Computed properties of NbReS3Se (P3m1)

NbReS3Se was built from MoReS3Se (P3m1; itself made from MoS2 by substitution) by replacing Mo by Nb.

How was it computed?
VASP relaxed the cell in PBE+D3(BJ), with PBE PAW potentials (S, Se, Nb_sv, Re), a 450 eV cutoff, Gaussian smearing of 0.1 eV. That geometry also served for r2SCAN (GPAW).

Computing times, on virtual CPUs of a shared server
Method | k-points | One run
PBE+D3(BJ) (VASP) | 13×13×3 | not given
r2SCAN (GPAW) | 13×13×3 | 5.4 min on 2 CPUs
One run is the wall time to compute the 6-atom cell from scratch, at fixed geometry with those k-points, plus any analysis of its bands, orbitals and charges, which differs between methods.

A machine-learned potential finds that this structure, once disturbed, distorts and gains at least 23 meV per atom. The density of states is a broadened average over interpolated bands, and can be 20% or more from the value at the Fermi level itself. The formation energy's elemental references include the S8 molecule.

Where are the atoms?
data_NbReS3Se
_symmetry_space_group_name_H-M 'P3m1'
_symmetry_Int_Tables_number 156
_cell_length_a 3.292
_cell_length_b 3.292
_cell_length_c 11.811
_cell_angle_alpha 90
_cell_angle_beta 90
_cell_angle_gamma 120
loop_
_atom_site_label
_atom_site_fract_x
_atom_site_fract_y
_atom_site_fract_z
S1 0.3333 0.6667 0.6103
S2 0 0 0.3771
S3 0 0 0.1292
Se1 0.3333 0.6667 0.8889
Nb1 0 0 0.7412
Re1 0.3333 0.6667 0.2532

What does the calculation predict?
Method | Formation energy (eV/atom) | Volume per atom (Å³) | Density of states at E_F (states/eV per atom)
PBE+D3(BJ) | −0.701 | 18.48 | 0.78
r2SCAN | n/a | n/a | 0.69

It has no band gap in PBE+D3(BJ), and the states at the Fermi level are mainly Re d and Nb d.